Relaxed structures: Sr5Mg

In Sr5Mg, one Sr atom in 20 (next to 3 Mg and 9 Sr) was replaced by Zr, La or Hf. All runs used one cell of 24 atoms, in which the atoms and the lattice relaxed.

Sr5Mg (R32), relaxed in r2SCAN (VASP):
{"group": "R32", "cell": {"a": 7.135, "c": 20.29}, "sites": [["Mg", "3b", 0, 0, 0.5], ["Sr", "6c", 0, 0, 0.1626], ["Sr", "9d", 0, 0.653, 0]]}

Zr substituting for Sr (next to 3 Mg and 9 Sr) in Sr5Mg (R32), 1 in 20, relaxed in r2SCAN (VASP):
{"group": "R3", "cell": {"a": 14.061, "c": 20.058}, "sites": [["Mg", "3a", 0, 0, 0.5011], ["Mg", "9b", 0.0359, 0.516, 0.5002], ["Sr", "3a", 0, 0, 0.1594], ["Sr", "9b", 0.0021, 0.6737, 0.0011], ["Sr", "9b", 0.0029, 0.1669, 0.9866], ["Sr", "9b", 0.0105, 0.1645, 0.6766], ["Sr", "9b", 0.1593, 0.3407, 0.1712], ["Sr", "9b", 0.1654, 0.814, 0.4976], ["Sr", "9b", 0.166, 0.0038, 0.335], ["Zr", "3a", 0, 0, 0.8344]]}

Zr substituting for Sr (next to 3 Mg and 9 Sr) in Sr5Mg (R32), 1 in 20, relaxed in PBEsol (VASP):
{"group": "R3", "cell": {"a": 13.758, "c": 19.469}, "sites": [["Mg", "3a", 0, 0, 0.5007], ["Mg", "9b", 0.0311, 0.5147, 0.5005], ["Sr", "3a", 0, 0, 0.1609], ["Sr", "9b", 0.0023, 0.1656, 0.988], ["Sr", "9b", 0.0023, 0.6727, 0.0009], ["Sr", "9b", 0.01, 0.1646, 0.6757], ["Sr", "9b", 0.1613, 0.3396, 0.1703], ["Sr", "9b", 0.1666, 0.0033, 0.3346], ["Sr", "9b", 0.1673, 0.8154, 0.4981], ["Zr", "3a", 0, 0, 0.834]]}

La substituting for Sr (next to 3 Mg and 9 Sr) in Sr5Mg (R32), 1 in 20, relaxed in r2SCAN (VASP):
{"group": "R3", "cell": {"a": 14.175, "c": 20.165}, "sites": [["La", "3a", 0, 0, 0.8388], ["Mg", "3a", 0, 0, 0.5008], ["Mg", "9b", 0.0147, 0.5071, 0.4998], ["Sr", "3a", 0, 0, 0.1601], ["Sr", "9b", 0.0007, 0.6736, 0.9999], ["Sr", "9b", 0.0028, 0.1717, 0.993], ["Sr", "9b", 0.0089, 0.1662, 0.6725], ["Sr", "9b", 0.1597, 0.3365, 0.1707], ["Sr", "9b", 0.1612, 0.8224, 0.4967], ["Sr", "9b", 0.1655, 0.0051, 0.3341]]}

La substituting for Sr (next to 3 Mg and 9 Sr) in Sr5Mg (R32), 1 in 20, relaxed in PBEsol (VASP):
{"group": "R3", "cell": {"a": 13.869, "c": 19.62}, "sites": [["La", "3a", 0, 0, 0.8364], ["Mg", "3a", 0, 0, 0.5003], ["Mg", "9b", 0.0145, 0.508, 0.5], ["Sr", "3a", 0, 0, 0.1619], ["Sr", "9b", 0.0008, 0.6723, 0.0002], ["Sr", "9b", 0.0019, 0.1698, 0.9938], ["Sr", "9b", 0.0075, 0.166, 0.6716], ["Sr", "9b", 0.1616, 0.3357, 0.1698], ["Sr", "9b", 0.1636, 0.8238, 0.4977], ["Sr", "9b", 0.1661, 0.0046, 0.334]]}

Hf substituting for Sr (next to 3 Mg and 9 Sr) in Sr5Mg (R32), 1 in 20, relaxed in r2SCAN (VASP):
{"group": "R3", "cell": {"a": 14.054, "c": 20.05}, "sites": [["Hf", "3a", 0, 0, 0.834], ["Mg", "3a", 0, 0, 0.5011], ["Mg", "9b", 0.038, 0.517, 0.5002], ["Sr", "3a", 0, 0, 0.1595], ["Sr", "9b", 0.0024, 0.6739, 0.0012], ["Sr", "9b", 0.0028, 0.1664, 0.9864], ["Sr", "9b", 0.0112, 0.1644, 0.6766], ["Sr", "9b", 0.1603, 0.3417, 0.1714], ["Sr", "9b", 0.1659, 0.0033, 0.3351], ["Sr", "9b", 0.1668, 0.813, 0.4975]]}

Hf substituting for Sr (next to 3 Mg and 9 Sr) in Sr5Mg (R32), 1 in 20, relaxed in PBEsol (VASP):
{"group": "R3", "cell": {"a": 13.746, "c": 19.459}, "sites": [["Hf", "3a", 0, 0, 0.8337], ["Mg", "3a", 0, 0, 0.501], ["Mg", "9b", 0.0294, 0.5132, 0.5004], ["Sr", "3a", 0, 0, 0.1608], ["Sr", "9b", 0.003, 0.6731, 0.0009], ["Sr", "9b", 0.003, 0.1657, 0.9874], ["Sr", "9b", 0.0113, 0.165, 0.676], ["Sr", "9b", 0.1613, 0.3407, 0.1705], ["Sr", "9b", 0.1663, 0.0024, 0.3349], ["Sr", "9b", 0.1677, 0.813, 0.498]]}
